Crystal record: SrPbNiWO6 (F-43m)

SrPbNiWO6 was modelled from Ba2NiWO6 (Fm-3m) by replacing Ba by Pb, then replacing 50% of the Pb by Sr in an ordered pattern.

Method
The geometry is from r2SCAN (VASP, 520 eV cutoff) under symmetry constraints. Single-point runs followed with the hybrid HSE06 (VASP). Values from PBEsol (VASP) follow a separate relaxation.

Computing times, on virtual CPUs of a shared Intel Xeon server
Method | k-points | One run
r2SCAN (VASP) | 6×6×6 | not given
r2SCAN (GPAW) | 6×6×6 | 5.3 min on 8 CPUs
PBEsol (VASP) | 6×6×6 | not given
SCAN (VASP) | 6×6×6 | not given
HSE06 (VASP) | 3×3×3 | not given
One run is the wall time to compute the 10-atom cell from scratch, at fixed geometry with those k-points, plus any analysis of its bands, orbitals and charges, which differs between methods.

A machine-learned potential finds that this structure, once disturbed, distorts and gains at least 9 meV per atom. Spin-orbit coupling is left out of the properties listed below, though the crystal holds Pb and W. Bulk SrPbNiWO6 was computed with parallel spins. At its relaxed geometry under PBEsol, one antiparallel start ends within 15 meV per magnetic atom, so the true order is left open.

Structure
The crystal is cubic (F-43m). Its primitive cell in extended XYZ format, in Å:
10
Lattice="3.9608 2.8007 2.8007 3.9608 2.8007 -2.8007 0 5.6014 0" pbc="T T T"
O 3.961 4.16 1.441
O 3.961 4.16 -1.441
O 3.961 7.042 -1.441
O 3.961 7.042 1.441
O 1.923 5.601 0
O 5.999 5.601 0
Ni 3.961 5.601 0
Sr 1.98 2.801 0
Pb 5.941 8.402 0
W 0 0 0

Properties
Band gap (eV): r2SCAN gives 2.58, HSE06 gives 3.91, PBEsol gives 0.92
Formation energy (eV/atom): r2SCAN gives −2.188, PBEsol gives −1.960
Spin moment per atom (μB): r2SCAN gives 0.20, HSE06 gives 0.20, PBEsol gives 0.20
Volume per atom (Å³): r2SCAN gives 12.43, PBEsol gives 12.19

In r2SCAN the valence edge is mainly O p and Ni d.

Stability
At 0 K, the machine-learned potential PET-OMat-S finds it unstable, with imaginary vibration at the zone centre (down to 119i cm⁻¹).